Relaxed structures: Ge9Si

Biaxial strain was applied to Ge9Si in the (0001) plane. Positive strain is tensile. Indices refer to the conventional cell of the ordered crystal (R3m). On the cubic axes of the simpler crystal in which Si and Ge aren't told apart, (0001) is of the type {111}. The atoms and the rest of the lattice relaxed, so that the only stress is the imposed one.

Ge9Si (R3m), -1.2% biaxial strain in the (0001) plane, relaxed in PBEsol:
{"group": "R3m", "cell": {"a": 3.947, "c": 49.075}, "sites": [["Ge", "3a", 0, 0, 0.0009], ["Ge", "3a", 0, 0, 0.1499], ["Ge", "3a", 0, 0, 0.1999], ["Ge", "3a", 0, 0, 0.399], ["Ge", "3a", 0, 0, 0.5503], ["Ge", "3a", 0, 0, 0.6003], ["Ge", "3a", 0, 0, 0.7495], ["Ge", "3a", 0, 0, 0.7994], ["Ge", "3a", 0, 0, 0.9508], ["Si", "3a", 0, 0, 0.3501]]}

Ge9Si (R3m), -2.4% biaxial strain in the (0001) plane, relaxed in PBEsol:
{"group": "R3m", "cell": {"a": 3.899, "c": 49.311}, "sites": [["Ge", "3a", 0, 0, 0.0007], ["Ge", "3a", 0, 0, 0.1501], ["Ge", "3a", 0, 0, 0.1997], ["Ge", "3a", 0, 0, 0.3988], ["Ge", "3a", 0, 0, 0.5505], ["Ge", "3a", 0, 0, 0.6001], ["Ge", "3a", 0, 0, 0.7497], ["Ge", "3a", 0, 0, 0.7993], ["Ge", "3a", 0, 0, 0.9509], ["Si", "3a", 0, 0, 0.3502]]}

Ge9Si (R3m), -3.6% biaxial strain in the (0001) plane, relaxed in PBEsol:
{"group": "R3m", "cell": {"a": 3.851, "c": 49.58}, "sites": [["Ge", "3a", 0, 0, 0.0005], ["Ge", "3a", 0, 0, 0.1502], ["Ge", "3a", 0, 0, 0.1995], ["Ge", "3a", 0, 0, 0.3986], ["Ge", "3a", 0, 0, 0.5507], ["Ge", "3a", 0, 0, 0.6], ["Ge", "3a", 0, 0, 0.7498], ["Ge", "3a", 0, 0, 0.7991], ["Ge", "3a", 0, 0, 0.9511], ["Si", "3a", 0, 0, 0.3504]]}

Ge9Si (R3m), -3.6% biaxial strain in the (0001) plane, other dimensions held, relaxed in PBEsol:
{"group": "R3m", "cell": {"a": 3.851, "c": 48.845}, "sites": [["Ge", "3a", 0, 0, 0.0006], ["Ge", "3a", 0, 0, 0.1501], ["Ge", "3a", 0, 0, 0.1997], ["Ge", "3a", 0, 0, 0.3987], ["Ge", "3a", 0, 0, 0.5506], ["Ge", "3a", 0, 0, 0.6001], ["Ge", "3a", 0, 0, 0.7497], ["Ge", "3a", 0, 0, 0.7992], ["Ge", "3a", 0, 0, 0.951], ["Si", "3a", 0, 0, 0.3502]]}
